Crystal record: PtAlSn (F-43m)

The starting structure is a calculated one from the Alexandria database (agm002366945).

How was it computed?
Our DFT code relaxed the cell in r2SCAN, with our DFT code's soft PAW datasets, plane waves to 500 eV, Gaussian smearing of 0.1 eV. A copy was also relaxed with the hybrid HSE06 (our DFT code).

Computing times, on virtual CPUs of a shared AMD EPYC server
Method | k-points | One run
r2SCAN (our DFT code) | 10×10×10 | 16 s on 1 CPU
r2SCAN+rVV10 (our DFT code) | 10×10×10 | 16 s on 1 CPU
HSE06 (our DFT code) | 8×8×8 | 40 s on 2 CPUs
RPA@r2SCAN (VASP) | n/a | not given
One run is the wall time to compute the 3-atom cell from scratch, at fixed geometry with those k-points, plus any analysis of its bands, orbitals and charges, which differs between methods. The RPA's time for a cell covers about twenty starts of its program, on the primitive cell and several k-meshes, which count as one run.

The plasma energy is the unscreened one, from the bands' slopes on the Fermi surface, which was sampled on a fine grid of its own, and not on the k-mesh. It is not the plasmon's energy, which is shifted by transitions between bands. Among metals that have been measured, Drude fits to optical data mostly come within 10% of such values for simple and noble metals. They are up to about 40% lower for transition metals and their compounds, and lower still for strongly correlated ones. Spin-orbit coupling can matter with Pt: in tests on metals with 5d elements, it lowered the plasma energy by 5% typically and 17% at most. The resistivity is only the part that phonons cause in a perfect, ordered crystal, by the Boltzmann equation with harmonic phonons and no thermal expansion. ABINIT's is scaled to our DFT code's PBEsol plasma energy. In tests, half of 74 compounds measured 1.1 to 2 times r2SCAN's value, or 1.2 to 2.1 times PBEsol's, in part from their defects. A quarter measured more, carbides often several times as much, and a few about a third less than was computed. Spin-orbit coupling is left out, and can matter with Pt: in tests with Ta, W, Re, Ir and Pt, leaving it out put the resistivity 4 to 36% low. HSE06 tends to make a metal's bands too wide and its moments too large, so a GGA is often nearer to measurement.

Where are the atoms?
The crystal is cubic (F-43m). Its primitive cell in POSCAR format:
PtAlSn
1.0
0 3.0834 3.0834
3.0834 0 3.0834
3.0834 3.0834 0
Al Sn Pt
1 1 1
Direct
0.75 0.75 0.75
0.25 0.25 0.25
0 0 0

What does the calculation predict?
Property | r2SCAN | HSE06
Formation energy (eV/atom) | −0.705 | −0.783
Volume per atom (Å³) | 19.54 | 19.43
Resistivity from phonons at 300 K (mean over directions), in μΩ cm | 8.77 | n/a
Drude plasma energy (mean over directions), in eV | 7.21 | n/a

It has no band gap in r2SCAN, and the states at the Fermi level are mainly Sn p and Al p. It has none in HSE06 either.

What is known of its stability?
At 0 K, r2SCAN finds no imaginary vibration in a supercell of 192 atoms. The RPA's numerical error is about 5 meV per atom in a crystal with a clear gap and 15 in one without, or at times three times that, so it doesn't resolve smaller differences. In RPA@r2SCAN (VASP), at the r2SCAN geometry, this crystal's formation energy from the elements is −0.712 eV/atom.